Relaxed structures: GeFe2O4

Biaxial strain was applied to GeFe2O4 in the (111) plane. Positive strain is tensile. Indices refer to the conventional cell of the ordered crystal (Fd-3m). The atoms and the rest of the lattice relaxed, so that the only stress is the imposed one.

GeFe2O4 (Fd-3m), -0.75% biaxial strain in the (111) plane, spin-polarized, relaxed in PBEsol (Quantum ESPRESSO) (doubtful):
{"group": "R-3m", "cell": {"a": 5.856, "c": 14.598}, "sites": [["Fe", "3a", 0, 0, 0], ["Fe", "9d", 0, 0.5, 0.5], ["Ge", "6c", 0, 0, 0.3743], ["O", "6c", 0, 0, 0.252], ["O", "18h", 0.0027, 0.5013, 0.2505]]}

GeFe2O4 (Fd-3m), +0.75% biaxial strain in the (111) plane, spin-polarized, relaxed in PBEsol (Quantum ESPRESSO) (doubtful):
{"group": "R-3m", "cell": {"a": 5.944, "c": 14.32}, "sites": [["Fe", "3a", 0, 0, 0], ["Fe", "9d", 0, 0.5, 0.5], ["Ge", "6c", 0, 0, 0.3757], ["O", "6c", 0, 0, 0.2507], ["O", "18h", 0.0044, 0.5022, 0.2504]]}

GeFe2O4 (Fd-3m), +1.5% biaxial strain in the (111) plane, spin-polarized, relaxed in PBEsol (Quantum ESPRESSO) (doubtful):
{"group": "R-3m", "cell": {"a": 5.989, "c": 14.186}, "sites": [["Fe", "3a", 0, 0, 0], ["Fe", "9d", 0, 0.5, 0.5], ["Ge", "6c", 0, 0, 0.3764], ["O", "6c", 0, 0, 0.2501], ["O", "18h", 0.0052, 0.5026, 0.2503]]}

GeFe2O4 (Fd-3m), +1.5% biaxial strain in the (111) plane, other dimensions held, spin-polarized, relaxed in PBEsol (Quantum ESPRESSO) (doubtful):
{"group": "R-3m", "cell": {"a": 5.989, "c": 14.453}, "sites": [["Fe", "3a", 0, 0, 0], ["Fe", "9d", 0, 0.5, 0.5], ["Ge", "6c", 0, 0, 0.3756], ["O", "6c", 0, 0, 0.2509], ["O", "18h", 0.0048, 0.5024, 0.2504]]}
